Tetragonal CoRuCu2Al8 from first principles

CoRuCu2Al8 was modelled from RuCuAl4 (Cmmm; itself made from Al2Cu by substitution) by replacing 50% of the Ru by Co in an ordered pattern.

Method
Structure relaxed by PBEsol in the program VASP. Relaxed separately: the machine-learned potential PET-OMat-S.

Computing times, on virtual CPUs of a shared server
Method | k-points | One run
PBEsol (VASP) | 6×6×6 | 4.4 min on 1 CPU
r2SCAN (VASP) | 6×6×6 | 10 min on 4 CPUs
PET-OMat-S | n/a | under 1 s on 1 CPU
One run is the wall time to compute the 12-atom cell from scratch, at fixed geometry with those k-points, plus any analysis of its bands, orbitals and charges, which differs between methods.

The density of states is a broadened average over interpolated bands, and can be 20% or more from the value at the Fermi level itself. The properties listed below are for a state with no moment on Co.

Structure
The crystal is tetragonal (I4/mmm). Its primitive cell in extended XYZ format, in Å:
12
Lattice="0 5.7367 0 -5.7367 0 0 2.8684 2.8684 5.7476" pbc="T T T"
Al 1.409 4.277 4.349
Al -1.409 7.196 4.349
Al -4.277 4.328 1.399
Al -1.46 1.409 1.399
Al -4.277 1.409 1.399
Al -1.46 4.328 1.399
Al 1.409 7.196 4.349
Al -1.409 4.277 4.349
Cu 0 5.737 2.874
Cu -2.868 2.868 2.874
Co -2.868 0 0
Ru 0 2.868 0

Properties
Method | Formation energy (eV/atom) | Volume per atom (Å³) | Bulk modulus (GPa) | Density of states within 0.4 eV of E_F (states/eV per atom)
PBEsol | −0.231 | 15.76 | n/a | 0.51
PET-OMat-S | −0.250 | 16.17 | 102 | n/a

It has no band gap in PBEsol.

Stability
At 0 K, PET-OMat-S finds no imaginary vibration in a supercell of 48 atoms. Its PBEsol energy of mixing from RuCuAl4 and CoCuAl4 in the P4/mmm structure is +5 meV/atom.